Computed properties of Ti5Pb3 (P63/mcm)

This crystal was built from Ti5Sn3 (P63/mcm) by replacing Sn by Pb.

How was it computed?
The geometry is from r2SCAN (VASP, 450 eV cutoff) under symmetry constraints. Single-point runs followed with the hybrid HSE06 (VASP). Values from PBEsol (GPAW) follow a separate relaxation.

Computing times, on virtual CPUs of a shared Intel Xeon server
Method | k-points | One run
r2SCAN (VASP) | 4×4×6 | not given
r2SCAN (GPAW) | 4×4×6 | 7.3 min on 8 CPUs
PBEsol (GPAW) | 4×4×6 | 3.8 min on 6 CPUs
TPSS (VASP) | 4×4×6 | not given
HSE06 (VASP) | 4×4×6 | not given
One run is the wall time to compute the 16-atom cell from scratch, at fixed geometry with those k-points, plus any analysis of its bands, orbitals and charges, which differs between methods. HSE06 (VASP) takes its exact exchange from every second k-point along each axis.

HSE06 tends to make a metal's bands too wide and its moments too large, so a GGA is often nearer to measurement. The density of states is a broadened average over interpolated bands, and can be 20% or more from the value at the Fermi level itself.

What does the calculation predict?
Property | r2SCAN | HSE06 | PBEsol
Formation energy (eV/atom) | −0.110 | n/a | −0.112
Volume per atom (Å³) | 19.98 | n/a | 19.39
Density of states within 0.4 eV of E_F (states/eV per atom) | 0.95 | 0.52 | 1.03

It has no band gap in r2SCAN, and the states at the Fermi level are mainly Ti d. It has none in HSE06 either.

What is known of its stability?
At 0 K, the machine-learned potential SevenNet-0 finds no imaginary vibration in a supercell of 32 atoms.

Where are the atoms?
The crystal is hexagonal (P63/mcm). Its primitive cell in fractional coordinates:
a, b, c = 8.172, 8.172, 5.527 Å; α, β, γ = 90°, 90°, 120°
Ti 0.3333 0.6667 0
Ti 0.6667 0.3333 0
Ti 0.6667 0.3333 0.5
Ti 0.3333 0.6667 0.5
Ti 0.2419 0 0.25
Ti 0.7581 0 0.75
Ti 0.2419 0.2419 0.75
Ti 0.7581 0.7581 0.25
Ti 0 0.2419 0.25
Ti 0 0.7581 0.75
Pb 0.6102 0 0.25
Pb 0.3898 0 0.75
Pb 0.6102 0.6102 0.75
Pb 0.3898 0.3898 0.25
Pb 0 0.6102 0.25
Pb 0 0.3898 0.75